Magnetic moments of Ba2NiVO6 (Fm-3m)

The starting structure is that of Sr2NiMoO6 (Fm-3m), with Mo replaced by V, and Sr replaced by Ba.

Method
VASP relaxed the atoms and the lattice in PBE+U, with PBE PAW potentials (O, V_pv, Ni_pv, Ba_sv_GW), a 520 eV cutoff, Gaussian smearing of 0.05 eV, U = 3.25 eV on V d, U = 6.2 eV on Ni d and 5×5×5 k-points along the computed cell's own vectors. r2SCAN was run once at that geometry, with no U, from the same starting spins. The spins are collinear and spin–orbit coupling is left out, so no moment has an orbital part. An atom's moment is the part within a sphere round it, so the atoms' moments needn't add up to the cell's. In a test, such moments on V to Ni lay typically 0.2 to 0.4 μB from measured ordered moments. In a test, a search of spin orders like the one below ended with antiparallel spins for three in four known antiferromagnets, and with parallel ones for seven in eight ferromagnets.

Computing times, on virtual CPUs of a shared Intel Xeon server
Method | k-points | Work | Runs | Total CPU time
PBE+U (VASP) | 5×5×5 | 1 cell of 10 atoms, relaxed | 14 | 3.8 h
r2SCAN (VASP) | 5×5×5 | 1 cell of 10 atoms, fixed geometry | 1 | 5.1 min
A total includes any relaxation, mostly from another method's geometry, and further runs for band edges, spin states, other properties or references, whose cells and meshes can differ.

In a metal, r2SCAN tends to overstate moments. The PBE+U formation energy is against the pure elements, each relaxed by the same method but with no U on V or Ni. It includes the fitted corrections of Wang et al. (2021) that the Materials Project uses: −0.687 eV for each O, −1.700 eV for each V and −2.541 eV for each Ni. In a test on known compounds, such values lay typically 0.05 eV per atom from measured enthalpies, and over 0.18 in one case of ten. It doesn't show whether the crystal is stable against other compounds.

Results
Net spin moment of the 10-atom cell: PBE+U gives 1.00 μB, r2SCAN gives 1.00 μB
Formation energy: PBE+U gives −2.435 eV/atom
Volume: PBE+U gives 12.96 Å³ per atom

In PBE+U the state given has parallel spins, and no gap or one of under 0.1 eV. Its spins started with sizes of 3 μB on V and 3 μB on Ni. The crystal was first relaxed from a start with parallel spins, and two other patterns of signs were then tried at that geometry. The first state is the one given. The nearest other had antiparallel spins that cancel, and lay 33 meV per atom of Ni above it. An order that wasn't tried may lie lower. The relaxation kept the symmetry of the atoms and their starting spins. Any distortions of under 0.02 Å were then averaged out.

Structure
The crystal is cubic (Fm-3m). Its 10-atom cell in extended XYZ format, in Å:
10
Lattice="0 4.0167 4.0167 4.0167 0 4.0167 4.0167 4.0167 0" pbc="T T T"
O 4.017 2.103 4.017
O 4.017 4.017 5.931
O 4.017 4.017 2.103
O 5.931 4.017 4.017
O 4.017 5.931 4.017
O 2.103 4.017 4.017
V 4.017 4.017 4.017
Ni 0 0 0
Ba 2.008 2.008 2.008
Ba 6.025 6.025 6.025

Spin moments in μB, in the same order of atoms:
PBE+U: −0.14 −0.14 −0.14 −0.14 −0.14 −0.14 0.22 1.75 0.00 0.00
r2SCAN: −0.09 −0.09 −0.09 −0.09 −0.09 −0.09 0.19 1.39 0.00 0.00